Relaxed structures: Cs2AgCrCl6

A uniaxial stress strained Cs2AgCrCl6 along [11-20]. Positive strain is tensile. Indices refer to the conventional cell of the ordered crystal (P-3m1). The atoms and the rest of the lattice relaxed, so that the only stress is the imposed one.

Cs2AgCrCl6 (P-3m1), -2% uniaxial strain along [11-20], spin-polarized, relaxed in PBE (VASP):
{"group": "C2/m", "cell": {"a": 12.865, "b": 7.23, "c": 6.648, "beta": 90.42}, "sites": [["Ag", "2c", 0, 0, 0.5], ["Cl", "4i", 0.1517, 0, 0.7958], ["Cl", "8j", 0.0758, 0.2326, 0.2082], ["Cr", "2a", 0, 0, 0], ["Cs", "4i", 0.1673, 0.5, 0.7761]]}

Cs2AgCrCl6 (P-3m1), -1% uniaxial strain along [11-20], spin-polarized, relaxed in PBE (VASP):
{"group": "C2/m", "cell": {"a": 12.823, "b": 7.304, "c": 6.645, "beta": 90.22}, "sites": [["Ag", "2c", 0, 0, 0.5], ["Cl", "4i", 0.1521, 0, 0.7945], ["Cl", "8j", 0.076, 0.2307, 0.2075], ["Cr", "2a", 0, 0, 0], ["Cs", "4i", 0.167, 0.5, 0.7774]]}

Cs2AgCrCl6 (P-3m1), +1% uniaxial strain along [11-20], spin-polarized, relaxed in PBE (VASP):
{"group": "C2/m", "cell": {"a": 12.737, "b": 7.452, "c": 6.64, "beta": 90.24}, "sites": [["Ag", "2c", 0, 0, 0.5], ["Cl", "4i", 0.153, 0, 0.2081], ["Cl", "8j", 0.0764, 0.2269, 0.7938], ["Cr", "2a", 0, 0, 0], ["Cs", "4i", 0.1665, 0.5, 0.22]]}

Cs2AgCrCl6 (P-3m1), +2% uniaxial strain along [11-20], spin-polarized, relaxed in PBE (VASP):
{"group": "C2/m", "cell": {"a": 12.695, "b": 7.525, "c": 6.638, "beta": 90.61}, "sites": [["Ag", "2c", 0, 0, 0.5], ["Cl", "4i", 0.1535, 0, 0.2098], ["Cl", "8j", 0.0765, 0.2251, 0.7947], ["Cr", "2a", 0, 0, 0], ["Cs", "4i", 0.1665, 0.5, 0.2186]]}

Cs2AgCrCl6 (P-3m1), +2% uniaxial strain along [11-20], other dimensions held, spin-polarized, relaxed in PBE (VASP):
{"group": "C2/m", "cell": {"a": 12.779, "b": 7.525, "c": 6.642, "beta": 90.0}, "sites": [["Ag", "2c", 0, 0, 0.5], ["Cl", "4i", 0.1522, 0, 0.2076], ["Cl", "8j", 0.0765, 0.2249, 0.7937], ["Cr", "2a", 0, 0, 0], ["Cs", "4i", 0.166, 0.5, 0.2165]]}
